Relaxed structures: LiNbO3

In LiNbO3, one O atom in 24 was replaced by S, Se or Br. All runs used one cell of 40 atoms, in which the atoms and the lattice relaxed.

LiNbO3 (R3c), relaxed in r2SCAN+D3(BJ):
{"group": "R3c", "cell": {"a": 5.111, "c": 13.832}, "sites": [["Li", "6a", 0, 0, 0.0002], ["Nb", "6a", 0, 0, 0.2177], ["O", "18b", 0.0426, 0.3444, 0.2809]]}

LiNbO3 (R3c), relaxed in r2SCAN0:
{"group": "R3c", "cell": {"a": 5.102, "c": 13.785}, "sites": [["Li", "6a", 0, 0, 0.4998], ["Nb", "6a", 0, 0, 0.2178], ["O", "18b", 0.0455, 0.3434, 0.281]]}

S substituting for O in LiNbO3 (R3c), 1 in 24, relaxed in PBEsol:
40
Lattice="0.0331 -5.9392 -4.6194 -5.3129 -3.0545 4.7643 -5.1303 2.9873 -4.6055" pbc="T T T"
O -4.47 -4.407 -6.306
O -6.786 -2.737 -6.19
O -4.154 -1.504 -6.145
Nb -5.141 -2.957 -5.346
O -3.177 -6.014 -3.868
O -0.911 -4.246 -3.885
O -3.48 -3.091 -3.946
O -5.8 -1.527 -3.885
O -3.532 0.215 -3.903
O -6.208 1.279 -3.864
O -8.838 -3.163 -3.775
O -8.539 -6.054 -3.732
S -5.953 -4.523 -3.736
Nb -2.56 -4.421 -3.034
Nb -5.113 -0.041 -2.984
Nb -8.063 -4.51 -2.765
Li -0.075 -2.872 -2.287
Li -2.602 -7.424 -2.233
Li -5.268 -2.956 -2.008
O -1.993 -3.036 -1.564
O -1.571 -0.187 -1.595
O -4.634 -7.516 -1.483
O -4.196 -4.69 -1.477
O -4.252 -1.259 -1.527
O -6.804 -0.258 -1.536
O -6.956 -5.781 -1.384
O -7.248 -3.05 -1.422
O -9.51 -1.291 -1.439
Nb -2.525 -1.465 -0.658
Nb -5.26 -5.948 -0.604
Nb -7.813 -1.48 -0.571
Li -2.629 -4.525 0.03
Li -0.024 -0.013 0.002
Li -5.06 -0.473 0.065
Li -7.813 -4.485 0.206
O -3.649 -2.765 0.769
O -5.878 -4.573 0.865
O -6.331 -1.77 0.854
Nb -5.199 -3.032 1.745
Li -7.853 -1.562 2.442

Se substituting for O in LiNbO3 (R3c), 1 in 24, relaxed in r2SCAN:
40
Lattice="0.0433 -5.9359 -4.6462 -5.4078 -3.1114 4.8776 -5.1247 2.9977 -4.6362" pbc="T T T"
O -4.473 -4.37 -6.37
O -6.807 -2.732 -6.217
O -4.153 -1.465 -6.189
Nb -5.148 -2.926 -5.413
O -3.447 -3.078 -3.99
O -3.172 -6.023 -3.863
O -0.901 -4.261 -3.9
O -5.822 -1.518 -3.913
O -3.547 0.195 -3.908
O -6.234 1.259 -3.878
O -8.63 -6.096 -3.673
Se -5.952 -4.584 -3.727
O -8.904 -3.196 -3.718
Nb -2.542 -4.402 -3.071
Nb -5.107 -0.067 -2.992
Nb -8.16 -4.547 -2.705
Li -0.078 -2.847 -2.295
Li -2.634 -7.432 -2.236
Li -5.316 -2.984 -1.857
O -2.022 -3.035 -1.567
O -1.588 -0.186 -1.592
O -4.293 -1.26 -1.491
O -6.908 -0.311 -1.536
O -4.704 -7.55 -1.427
O -4.257 -4.71 -1.368
O -9.601 -1.33 -1.362
O -7.028 -5.823 -1.311
O -7.322 -3.086 -1.339
Nb -2.517 -1.453 -0.65
Nb -5.321 -5.974 -0.544
Nb -7.874 -1.496 -0.526
Li -2.673 -4.562 0.043
Li -0.015 -0.03 -0.002
Li -5.034 -0.652 0.188
Li -7.885 -4.524 0.279
O -3.751 -2.771 0.825
O -6.423 -1.828 0.936
O -5.962 -4.628 0.967
Nb -5.264 -3.081 1.825
Li -7.952 -1.604 2.514

Se substituting for O in LiNbO3 (R3c), 1 in 24, relaxed in r2SCAN+D3(BJ):
40
Lattice="0.04 -5.9106 -4.6243 -5.3642 -3.0858 4.8355 -5.1043 2.9818 -4.6138" pbc="T T T"
O -4.441 -4.353 -6.338
O -6.784 -2.727 -6.187
O -4.141 -1.442 -6.152
Nb -5.125 -2.912 -5.385
O -3.437 -3.053 -3.962
O -3.163 -6 -3.854
O -0.888 -4.245 -3.878
O -5.805 -1.517 -3.889
O -3.523 0.189 -3.891
O -6.197 1.272 -3.863
O -8.593 -6.061 -3.672
Se -5.916 -4.586 -3.727
O -8.852 -3.155 -3.717
Nb -2.536 -4.385 -3.052
Nb -5.087 -0.06 -2.976
Nb -8.115 -4.515 -2.709
Li -0.082 -2.838 -2.295
Li -2.618 -7.4 -2.232
Li -5.283 -2.964 -1.89
O -1.989 -3.029 -1.557
O -1.578 -0.169 -1.584
O -4.268 -1.268 -1.497
O -6.868 -0.292 -1.54
O -4.65 -7.507 -1.437
O -4.222 -4.669 -1.381
O -7.265 -3.066 -1.35
O -9.554 -1.327 -1.373
O -6.998 -5.799 -1.315
Nb -2.501 -1.449 -0.651
Nb -5.288 -5.939 -0.559
Nb -7.832 -1.485 -0.533
Li -2.654 -4.53 0.041
Li -0.019 -0.023 -0.006
Li -4.999 -0.655 0.168
Li -7.838 -4.494 0.256
O -3.708 -2.763 0.806
O -5.934 -4.602 0.941
O -6.38 -1.802 0.918
Nb -5.228 -3.061 1.804
Li -7.898 -1.587 2.484

Br substituting for O in LiNbO3 (R3c), 1 in 24, relaxed in r2SCAN:
40
Lattice="0.0149 -5.8988 -4.6066 -5.5112 -3.1747 4.9094 -5.1115 2.9605 -4.6043" pbc="T T T"
O -4.565 -4.342 -6.326
O -4.259 -1.443 -6.207
O -6.869 -2.736 -6.101
Nb -5.154 -2.837 -5.272
Li -7.829 -1.61 -4.496
Li -2.438 -1.482 -4.433
O -3.551 -3.139 -3.955
O -0.956 -4.265 -3.871
O -3.547 0.133 -3.878
O -6.259 1.168 -3.857
O -3.25 -6.045 -3.781
Br -6.042 -4.719 -3.759
O -5.834 -1.615 -3.8
O -8.954 -3.307 -3.73
O -8.689 -6.149 -3.594
Nb -2.542 -4.433 -2.985
Nb -5.059 -0.044 -2.889
Nb -8.275 -4.609 -2.511
Li -0.164 -2.779 -2.283
Li -2.707 -7.417 -2.184
Li -7.987 -7.547 -2.035
Li -5.357 -2.936 -1.95
O -2.081 -3.026 -1.568
O -1.606 -0.182 -1.577
O -7.004 -0.357 -1.492
O -4.875 -7.561 -1.393
O -4.374 -4.679 -1.351
O -7.407 -3.134 -1.397
O -4.334 -1.279 -1.447
O -7.141 -5.813 -1.27
O -9.692 -1.427 -1.29
Nb -2.522 -1.429 -0.609
Nb -5.362 -5.932 -0.45
Nb -7.926 -1.536 -0.461
Li -5.021 -0.858 0.29
Li -10.592 -0.205 0.28
O -3.831 -2.806 0.868
O -6.517 -1.928 0.936
O -6.07 -4.706 1.037
Nb -5.309 -3.134 1.905

Br substituting for O in LiNbO3 (R3c), 1 in 24, relaxed in PBEsol:
40
Lattice="0.0105 -5.9062 -4.5892 -5.474 -3.1558 4.8563 -5.1195 2.9625 -4.5896" pbc="T T T"
O -4.572 -4.341 -6.318
O -4.276 -1.449 -6.201
O -6.865 -2.733 -6.096
Nb -5.16 -2.832 -5.243
Li -7.817 -1.588 -4.493
Li -2.449 -1.472 -4.402
Li -10.55 -6.078 -4.326
O -3.562 -3.149 -3.953
O -0.965 -4.246 -3.869
O -3.558 0.158 -3.882
O -3.246 -6.043 -3.785
Br -6.027 -4.729 -3.773
O -8.936 -3.3 -3.755
O -5.821 -1.61 -3.802
O -6.272 1.162 -3.845
O -8.647 -6.13 -3.627
Nb -2.551 -4.438 -2.969
Nb -5.064 -0.027 -2.861
Nb -8.239 -4.58 -2.527
Li -0.171 -2.79 -2.276
Li -2.685 -7.422 -2.181
Li -7.963 -7.533 -2.052
Li -5.337 -2.925 -1.982
O -2.092 -3.029 -1.568
O -1.59 -0.192 -1.58
O -4.316 -1.274 -1.463
O -6.953 -0.358 -1.505
O -4.86 -7.55 -1.419
O -4.346 -4.687 -1.4
O -7.397 -3.122 -1.43
O -7.114 -5.793 -1.299
O -9.661 -1.408 -1.324
Nb -2.519 -1.433 -0.603
Nb -5.343 -5.928 -0.474
Nb -7.908 -1.524 -0.462
Li -5.011 -0.867 0.271
O -3.81 -2.782 0.833
O -6.5 -1.932 0.909
O -6.034 -4.692 0.994
Nb -5.285 -3.128 1.884

Br substituting for O in LiNbO3 (R3c), 1 in 24, relaxed in r2SCAN+D3(BJ):
40
Lattice="0.0102 -5.8768 -4.5944 -5.4569 -3.1454 4.8684 -5.0929 2.9462 -4.5931" pbc="T T T"
O -4.526 -4.323 -6.31
O -4.252 -1.418 -6.184
O -6.844 -2.738 -6.092
Nb -5.134 -2.824 -5.264
Li -7.792 -1.592 -4.487
Li -2.438 -1.473 -4.431
O -0.944 -4.25 -3.865
O -3.535 -3.111 -3.94
O -3.525 0.132 -3.876
O -6.211 1.189 -3.857
O -3.241 -6.02 -3.779
Br -5.999 -4.709 -3.766
O -5.82 -1.607 -3.792
O -8.887 -3.263 -3.744
O -8.645 -6.11 -3.614
Nb -2.536 -4.414 -2.977
Nb -5.041 -0.039 -2.885
Nb -8.221 -4.577 -2.536
Li -0.167 -2.775 -2.286
Li -2.713 -7.381 -2.17
Li -7.935 -7.507 -2.054
Li -5.32 -2.919 -1.976
O -2.048 -3.015 -1.564
O -1.596 -0.166 -1.577
O -4.309 -1.28 -1.455
O -6.955 -0.338 -1.511
O -4.805 -7.516 -1.419
O -4.335 -4.641 -1.378
O -7.336 -3.114 -1.416
O -7.096 -5.79 -1.293
O -9.635 -1.423 -1.312
Nb -2.506 -1.425 -0.613
Nb -5.321 -5.902 -0.476
Nb -7.875 -1.528 -0.481
Li -4.987 -0.852 0.268
Li -10.534 -0.207 0.267
O -3.783 -2.795 0.839
O -6.466 -1.903 0.915
O -6.032 -4.675 1.006
Nb -5.266 -3.115 1.878

Br substituting for O in LiNbO3 (R3c), 1 in 24, relaxed in HSE06 (doubtful: the run may have ended in a false, metastable or unconverged electronic or spin state):
40
Lattice="0.0209 -5.8867 -4.5905 -5.5609 -3.1966 4.9356 -5.0993 2.954 -4.581" pbc="T T T"
Li -7.722 -4.463 -6.795
O -4.605 -4.342 -6.297
O -4.249 -1.452 -6.181
O -6.853 -2.731 -6.054
Nb -5.134 -2.837 -5.229
Li -7.802 -1.629 -4.466
Li -2.416 -1.495 -4.371
O -3.564 -3.179 -3.955
O -0.967 -4.26 -3.846
O -5.812 -1.631 -3.776
O -3.546 0.126 -3.847
O -6.291 1.104 -3.828
O -3.24 -6.047 -3.75
Br -6.072 -4.709 -3.712
O -9.001 -3.365 -3.668
O -8.7 -6.155 -3.534
Nb -2.522 -4.437 -2.958
Nb -5.038 -0.052 -2.865
Nb -8.311 -4.637 -2.438
Li -0.167 -2.745 -2.251
Li -7.989 -7.559 -1.998
Li -5.377 -2.928 -1.925
O -2.13 -3.023 -1.572
O -1.617 -0.208 -1.562
O -7.462 -3.13 -1.386
O -4.35 -1.275 -1.42
O -7.032 -0.38 -1.444
O -4.989 -7.563 -1.347
O -4.407 -4.71 -1.299
O -7.188 -5.794 -1.214
O -9.718 -1.422 -1.232
Nb -2.534 -1.425 -0.591
Nb -5.391 -5.925 -0.397
Nb -7.944 -1.544 -0.428
Li -5.48 -9.025 0.271
Li -5.038 -0.87 0.324
O -3.882 -2.803 0.909
O -6.56 -1.963 0.953
O -6.093 -4.724 1.08
Nb -5.337 -3.137 1.94
